Computed properties of In8GaSi (P1)

This crystal was derived from In4Ga (P-1) by replacing 50% of the Ga by Si in an ordered pattern.

PBEsol: plane-wave DFT (our DFT code), gave the structure
HSE06: hybrid DFT (our DFT code), relaxed for itself
HISS: hybrid DFT (our DFT code), relaxed for itself

Computing times, on virtual CPUs of a shared AMD EPYC server
Method | k-points | One run
PBEsol (our DFT code) | 6×6×4 | 98 s on 1 CPU
OFR2 (VASP) | 6×6×4 | not given
HSE06 (our DFT code) | 6×6×4 | 98 s on 6 CPUs
HISS (our DFT code) | 6×6×4 | 1.8 min on 6 CPUs
One run is the wall time to compute the 10-atom cell from scratch, at fixed geometry with those k-points, plus any analysis of its bands, orbitals and charges, which differs between methods.

The cell's proportions changed by 27% as it relaxed. HSE06 tends to make a metal's bands too wide and its moments too large, so a GGA is often nearer to measurement. HISS tends to make a metal's bands too wide and its moments too large, so a GGA is often nearer to measurement. HISS is a doubly range-separated hybrid on PBE, with exact exchange only at middle range. The density of states is a broadened average over interpolated bands, and can be 20% or more from the value at the Fermi level itself.

Method | Formation energy (eV/atom) | Volume per atom (Å³) | Density of states within 0.4 eV of E_F (states/eV per atom)
PBEsol | 0.092 | 24.01 | 0.44
HSE06 | 0.117 | 25.04 | 0.40
HISS | n/a | 24.70 | 0.38

It has no band gap in PBEsol, and the states at the Fermi level are mainly In p and In s. It has none in HSE06 or HISS either. r2SCAN in our DFT code has no result, as its relaxation didn't settle in 14 steps. r2SCAN in the program VASP has no result, as its relaxation didn't settle in 14 steps.

In PBEsol it is unstable against its elements.

The crystal is triclinic (P1). Its primitive cell in extended XYZ format, in Å:
10
Lattice="5.8882 -0.0795 -0.3968 2.1172 5.3756 0.0822 1.9685 1.3036 7.468" pbc="T T T"
Si 2.953 3.995 1.562
Ga 7.146 2.61 5.492
In 1.502 2.086 3.013
In 8.518 4.752 3.975
In 1.617 0.96 0.105
In 8.365 5.539 7.097
In 5.268 4.75 6.124
In 4.631 1.756 1.115
In 4.369 1.901 4.491
In 5.501 4.649 2.793